Relaxed structures: Ta17NiB12

A second Ni atom was put on Ta sites at different distances from the first, in Ni-doped Ta3B2. All runs used one cell of 30 atoms, in which the atoms and the lattice relaxed.

Ta17NiB12 (Amm2), relaxed in r2SCAN:
{"group": "Amm2", "cell": {"a": 9.858, "b": 8.649, "c": 8.763}, "sites": [["B", "2b", 0.5, 0, 0.1103], ["B", "2b", 0.5, 0, 0.8946], ["B", "4c", 0.1662, 0, 0.1123], ["B", "4c", 0.1714, 0, 0.8993], ["B", "4e", 0.5, 0.1084, 0.5008], ["B", "8f", 0.1683, 0.1085, 0.4981], ["Ni", "2a", 0, 0, 0.6339], ["Ta", "2a", 0, 0, 0.3216], ["Ta", "4c", 0.3329, 0, 0.3249], ["Ta", "4c", 0.3337, 0, 0.6788], ["Ta", "4d", 0, 0.1789, 0.0012], ["Ta", "4e", 0.5, 0.2498, 0.2518], ["Ta", "8f", 0.1623, 0.244, 0.7502], ["Ta", "8f", 0.3324, 0.1781, 0.002]]}

Ta17NiB12 (Amm2), relaxed in PBEsol:
{"group": "Amm2", "cell": {"a": 9.798, "b": 8.615, "c": 8.723}, "sites": [["B", "2b", 0.5, 0, 0.1103], ["B", "2b", 0.5, 0, 0.8944], ["B", "4c", 0.1662, 0, 0.1124], ["B", "4c", 0.1709, 0, 0.899], ["B", "4e", 0.5, 0.1084, 0.5008], ["B", "8f", 0.1682, 0.1087, 0.4981], ["Ni", "2a", 0, 0, 0.6354], ["Ta", "2a", 0, 0, 0.3212], ["Ta", "4c", 0.3327, 0, 0.3245], ["Ta", "4c", 0.3334, 0, 0.6789], ["Ta", "4d", 0, 0.1791, 0.0013], ["Ta", "4e", 0.5, 0.2499, 0.2517], ["Ta", "8f", 0.1622, 0.2441, 0.7502], ["Ta", "8f", 0.3325, 0.1782, 0.002]]}

Ta8NiB6 (Amm2), close pair, relaxed in r2SCAN:
{"group": "Amm2", "cell": {"a": 9.783, "b": 8.613, "c": 8.739}, "sites": [["B", "2b", 0.5, 0, 0.1079], ["B", "2b", 0.5, 0, 0.8921], ["B", "4c", 0.1699, 0, 0.1051], ["B", "4c", 0.1699, 0, 0.895], ["B", "4e", 0.5, 0.108, 0.5], ["B", "8f", 0.1645, 0.1079, 0.5], ["Ni", "2a", 0, 0, 0.3451], ["Ni", "2a", 0, 0, 0.6546], ["Ta", "4c", 0.3307, 0, 0.3238], ["Ta", "4c", 0.3307, 0, 0.6762], ["Ta", "4d", 0, 0.1811, 0], ["Ta", "4e", 0.5, 0.25, 0.75], ["Ta", "8f", 0.1567, 0.25, 0.75], ["Ta", "8f", 0.3322, 0.1779, 0]]}

Ta8NiB6 (Amm2), close pair, relaxed in PBEsol:
{"group": "Amm2", "cell": {"a": 9.722, "b": 8.581, "c": 8.699}, "sites": [["B", "2b", 0.5, 0, 0.1081], ["B", "2b", 0.5, 0, 0.8919], ["B", "4c", 0.1694, 0, 0.8946], ["B", "4c", 0.1694, 0, 0.1054], ["B", "4e", 0.5, 0.1082, 0.5], ["B", "8f", 0.1645, 0.1082, 0.5], ["Ni", "2a", 0, 0, 0.3444], ["Ni", "2a", 0, 0, 0.6558], ["Ta", "4c", 0.3305, 0, 0.6762], ["Ta", "4c", 0.3306, 0, 0.3238], ["Ta", "4d", 0, 0.181, 0], ["Ta", "4e", 0.5, 0.25, 0.75], ["Ta", "8f", 0.1565, 0.25, 0.25], ["Ta", "8f", 0.3322, 0.1781, 0]]}

Ta8NiB6 (Amm2), middle pair, relaxed in r2SCAN:
{"group": "Amm2", "cell": {"a": 9.844, "b": 8.36, "c": 9.022}, "sites": [["B", "2a", 0, 0, 0.124], ["B", "2a", 0, 0, 0.9289], ["B", "4c", 0.3339, 0, 0.119], ["B", "4c", 0.3383, 0, 0.9117], ["B", "4d", 0, 0.1073, 0.4903], ["B", "8f", 0.3353, 0.1088, 0.4931], ["Ni", "4c", 0.1721, 0, 0.6066], ["Ta", "2b", 0.5, 0, 0.3271], ["Ta", "2b", 0.5, 0, 0.6821], ["Ta", "4c", 0.1644, 0, 0.3188], ["Ta", "4d", 0, 0.2105, 0.7518], ["Ta", "4e", 0.5, 0.18, 0.0089], ["Ta", "8f", 0.1664, 0.1814, 0.0095], ["Ta", "8f", 0.3251, 0.2365, 0.7534]]}

Ta8NiB6 (Amm2), middle pair, relaxed in PBEsol:
{"group": "Amm2", "cell": {"a": 9.785, "b": 8.333, "c": 8.973}, "sites": [["B", "2a", 0, 0, 0.1242], ["B", "2a", 0, 0, 0.9284], ["B", "4c", 0.3339, 0, 0.1189], ["B", "4c", 0.338, 0, 0.9114], ["B", "4d", 0, 0.1075, 0.4905], ["B", "8f", 0.3355, 0.1091, 0.4929], ["Ni", "4c", 0.1727, 0, 0.6085], ["Ta", "2b", 0.5, 0, 0.3262], ["Ta", "2b", 0.5, 0, 0.6812], ["Ta", "4c", 0.1644, 0, 0.319], ["Ta", "4d", 0, 0.2111, 0.7518], ["Ta", "4e", 0.5, 0.1801, 0.0085], ["Ta", "8f", 0.1663, 0.1815, 0.0095], ["Ta", "8f", 0.3249, 0.2367, 0.7533]]}

Ta8NiB6 (C2/m), far pair, relaxed in r2SCAN:
{"group": "C2/m", "cell": {"a": 8.762, "b": 8.591, "c": 9.825, "beta": 90.02}, "sites": [["B", "4g", 0, 0.3941, 0], ["B", "4i", 0.1029, 0, 0.6635], ["B", "4i", 0.1052, 0, 0.0039], ["B", "4i", 0.1097, 0, 0.3329], ["B", "8j", 0.0032, 0.3914, 0.6649], ["Ni", "4i", 0.1349, 0.5, 0.1712], ["Ta", "4e", 0.25, 0.25, 0], ["Ta", "4h", 0, 0.1785, 0.5], ["Ta", "4i", 0.1767, 0.5, 0.5008], ["Ta", "4i", 0.1802, 0.5, 0.8343], ["Ta", "8j", 0.0008, 0.1801, 0.8346], ["Ta", "8j", 0.2486, 0.2559, 0.3286]]}

Ta8NiB6 (C2/m), far pair, relaxed in PBEsol:
{"group": "C2/m", "cell": {"a": 8.723, "b": 8.558, "c": 9.761, "beta": 90.05}, "sites": [["B", "4g", 0, 0.1064, 0], ["B", "4i", 0.103, 0.5, 0.3363], ["B", "4i", 0.1058, 0.5, 0.9968], ["B", "4i", 0.1099, 0.5, 0.6671], ["B", "8j", 0.0029, 0.1086, 0.3348], ["Ni", "4i", 0.1363, 0, 0.8309], ["Ta", "4e", 0.25, 0.25, 0], ["Ta", "4h", 0, 0.3213, 0.5], ["Ta", "4i", 0.177, 0, 0.4993], ["Ta", "4i", 0.1801, 0, 0.1656], ["Ta", "8j", 0.0005, 0.3198, 0.1654], ["Ta", "8j", 0.2489, 0.2442, 0.6716]]}
